Relaxed structures: GaAlBN3

In GaAlBN3, every Ga atom was replaced by Sc or Y. Each began in the structure of GaAlBN3, and the atoms and the lattice relaxed within its symmetry.

ScAlBN3 (P3m1), held on the lattice of GaAlBN3, relaxed in PBE (VASP):
{"group": "P3m1", "cell": {"a": 2.993, "c": 14.665}, "sites": [["Al", "1a", 0, 0, 0.998], ["Al", "1b", "1/3", "2/3", 0.1656], ["B", "1a", 0, 0, 0.3241], ["B", "1b", "1/3", "2/3", 0.8575], ["N", "1a", 0, 0, 0.1232], ["N", "1a", 0, 0, 0.4236], ["N", "1a", 0, 0, 0.826], ["N", "1b", "1/3", "2/3", 0.292], ["N", "1b", "1/3", "2/3", 0.6224], ["N", "1b", "1/3", "2/3", 0.9588], ["Sc", "1a", 0, 0, 0.6851], ["Sc", "1b", "1/3", "2/3", 0.4837]]}
